Crystal record: Zr2WTiTe8 (C2/m)

The starting structure is that of ZrTiTe4 (P2/m), with 1/2 of the Ti replaced by W in one ordered arrangement.

How was it computed?
Structure relaxed by rVV10 in our DFT code. Also run on that structure: the hybrid HSE06 (our DFT code), r2SCAN+rVV10 (VASP) and MS-B86bl (VASP).

Computing times, on virtual CPUs of a shared AMD EPYC server
Method | k-points | One run
rVV10 (our DFT code) | 5×5×5 | 84 s on 1 CPU
r2SCAN+rVV10 (VASP) | 5×5×5 | not given
MS-B86bl (VASP) | 5×5×5 | not given
HSE06 (our DFT code) | 5×5×5 | 2.1 min on 8 CPUs
PBEsol+DMFT (w2dynamics) | 6×6×6 | not given
One run is the wall time to compute the 12-atom cell from scratch, at fixed geometry with those k-points, plus any analysis of its bands, orbitals and charges, which differs between methods. DMFT's k-points and times are for primitive cells, which can have fewer atoms, and one run covers its bands and all the iterations of its loop.

HSE06 tends to make a metal's bands too wide and its moments too large, so a GGA is often nearer to measurement. MS-B86bl is a meta-GGA “made simple”, meant for molecules on metals. The density of states is a broadened average over interpolated bands, and can be 20% or more from the value at the Fermi level itself. The geometry comes from the rVV10 functional, which tends to make lattice constants too large, by up to about 3%.

Where are the atoms?
{"space_group": "C2/m (No. 12)", "abc_angstrom": [13.489, 7.725, 6.665], "angles": [90, 90.26, 90], "sites": [["Ti", "2b", 0, 0.5, 0], ["Zr", "4h", 0, 0.2446, 0.5], ["Te", "8j", 0.1309, 0.249, 0.1563], ["Te", "4i", 0.1375, 0, 0.6783], ["Te", "4i", 0.3656, 0, 0.3235], ["W", "2a", 0, 0, 0]]}

What does the calculation predict?
Formation energy (eV/atom): rVV10 gives −0.502
Volume per atom (Å³): rVV10 gives 28.94
Density of states within 0.4 eV of E_F (states/eV per atom): rVV10 gives 0.60, HSE06 gives 0.45, r2SCAN+rVV10 gives 0.54, MS-B86bl gives 0.55
Highest phonon at Γ (cm⁻¹): rVV10 gives 230

It has no band gap in rVV10, and the states at the Fermi level are mainly W d and Te p. It has none in HSE06 either. Dynamical mean-field theory (PBEsol+DMFT in w2dynamics; U = 3.7 eV and J = 0.57 eV on Ti d; a static U of 2 eV on Te p) describes the paramagnet at 600 K. Such results depend on U and J, and some true Mott insulators stay metals. The paramagnet is a Fermi liquid. It has a mass enhancement of 1.0 and no large unscreened d moment.

What is known of its stability?
At 0 K, rVV10 finds no imaginary vibration at the zone centre.